CsKHgF6 (P3m1)

This crystal was built from CsRbHgF6 (P3m1) by replacing Rb by K.

The geometry is from r2SCAN (our DFT code, 500 eV cutoff) under symmetry constraints. Values from the hybrid HSE06 (our DFT code) and the machine-learned potential PET-MAD-S 1.6 follow a separate relaxation.

Computing times, on virtual CPUs of a shared AMD EPYC server
Method | k-points | One run
r2SCAN (our DFT code) | 7×7×7 | 56 s on 1 CPU
r2SCAN+rVV10 (VASP) | 7×7×7 | not given
mTASK (VASP) | 7×7×7 | not given
HSE06 (our DFT code) | 7×7×7 | 56 s on 8 CPUs
PET-MAD-S 1.6 | n/a | under 1 s on 1 CPU
One run is the wall time to compute the 9-atom cell from scratch, at fixed geometry with those k-points, plus any analysis of its bands, orbitals and charges, which differs between methods.

HSE06 tends to make a metal's bands too wide and its moments too large, so a GGA is often nearer to measurement. The density of states is a broadened average over interpolated bands, and can be 20% or more from the value at the Fermi level itself. A review of the runs doubts the density of states, as the average over energy may be far from the value at the Fermi level itself, and can even change the other way.

Property | r2SCAN | HSE06 | PET-MAD-S 1.6
Formation energy (eV/atom) | −1.939 | −1.683 | −1.984
Volume per atom (Å³) | 17.67 | 19.26 | 17.54
Bulk modulus (GPa) | n/a | n/a | 29
Density of states at E_F (states/eV per atom) | 1.01 | 0.88 | n/a
Highest phonon at Γ (cm⁻¹) | 455 | 458 | 471

It has no band gap in r2SCAN, and the states at the Fermi level are mainly F p and Hg d. It has none in HSE06 either. Local-orbital LDA in the program SIESTA disagrees on the volume per atom, giving 15.44 Å³.

At 0 K, r2SCAN finds it unstable, with imaginary vibration at the zone centre (down to 112i cm⁻¹).

The crystal is trigonal (P3m1). Its primitive cell in POSCAR format:
CsKHgF6
1.0
6.1231 0 0
-3.0616 5.3028 0
0 0 4.8974
F K Cs Hg
6 1 1 1
Direct
0.4952 0.5048 0.9232
0.4952 0.9905 0.9232
0.0095 0.5048 0.9232
0.8306 0.1694 0.4795
0.8306 0.6613 0.4795
0.3387 0.1694 0.4795
0.3333 0.6667 0.4442
0 0 0.9972
0.6667 0.3333 0.7119